Relaxed structures: NbSnSe4

Biaxial strain was applied to a sheet of NbSnSe4 in its plane. Positive strain is tensile. Only the atoms relaxed in the strained cells.

A sheet of NbSnSe4, unstable to distortion according to a learned potential, relaxed in r2SCAN (VASP):
6
Lattice="6.7557 0 0 0 3.6641 0 0 0 16.1549" pbc="T T F"
Se 2.306 0 6.537
Se 5.471 1.832 6.526
Sn 0 0 8.077
Nb 3.378 1.832 8.077
Se 4.45 0 9.618
Se 1.285 1.832 9.629

A sheet of NbSnSe4, unstable to distortion according to a learned potential, relaxed in PBEsol (GPAW):
6
Lattice="6.7483 0 0 0 3.5491 0 0 0 16.1549" pbc="T T F"
Se 2.295 0 6.519
Se 5.421 1.775 6.503
Sn 0 0 8.077
Nb 3.374 1.775 8.077
Se 4.454 0 9.636
Se 1.328 1.775 9.652

A sheet of NbSnSe4, +1% biaxial strain in its plane, relaxed in r2SCAN (VASP):
6
Lattice="6.8233 0 0 0 3.7002 0 0 0 16.1549" pbc="T T F"
Se 5.519 1.85 6.543
Se 2.334 0 6.553
Sn 0 0 8.077
Nb 3.412 1.85 8.077
Se 4.489 0 9.602
Se 1.304 1.85 9.612

A sheet of NbSnSe4, +1% biaxial strain in its plane, relaxed in PBEsol (GPAW):
6
Lattice="6.8145 0 0 0 3.5845 0 0 0 16.1549" pbc="T T F"
Se 2.324 0 6.534
Se 5.474 1.792 6.521
Sn 0 0 8.077
Nb 3.407 1.792 8.077
Se 4.491 0 9.621
Se 1.341 1.792 9.634

A sheet of NbSnSe4, +2% biaxial strain in its plane, relaxed in r2SCAN (VASP):
6
Lattice="6.8909 0 0 0 3.7368 0 0 0 16.1549" pbc="T T F"
Se 2.363 0 6.569
Se 5.566 1.868 6.56
Sn 0 0 8.077
Nb 3.445 1.868 8.077
Se 4.528 0 9.586
Se 1.325 1.868 9.595

A sheet of NbSnSe4, +2% biaxial strain in its plane, relaxed in PBEsol (GPAW):
6
Lattice="6.882 0 0 0 3.62 0 0 0 16.1549" pbc="T T F"
Se 2.355 0 6.55
Se 5.528 1.81 6.539
Sn 0 0 8.077
Nb 3.441 1.81 8.077
Se 4.527 0 9.605
Se 1.354 1.81 9.616

A sheet of NbSnSe4, +3% biaxial strain in its plane, relaxed in r2SCAN (VASP):
6
Lattice="6.9585 0 0 0 3.7734 0 0 0 16.1549" pbc="T T F"
Se 2.393 0 6.584
Se 5.612 1.887 6.578
Sn 0 0 8.077
Nb 3.479 1.887 8.077
Se 4.566 0 9.57
Se 1.346 1.887 9.577

A sheet of NbSnSe4, +3% biaxial strain in its plane, relaxed in PBEsol (GPAW):
6
Lattice="6.9495 0 0 0 3.6555 0 0 0 16.1549" pbc="T T F"
Se 2.387 0 6.567
Se 5.58 1.828 6.557
Sn 0 0 8.077
Nb 3.475 1.828 8.077
Se 4.563 0 9.588
Se 1.369 1.828 9.598
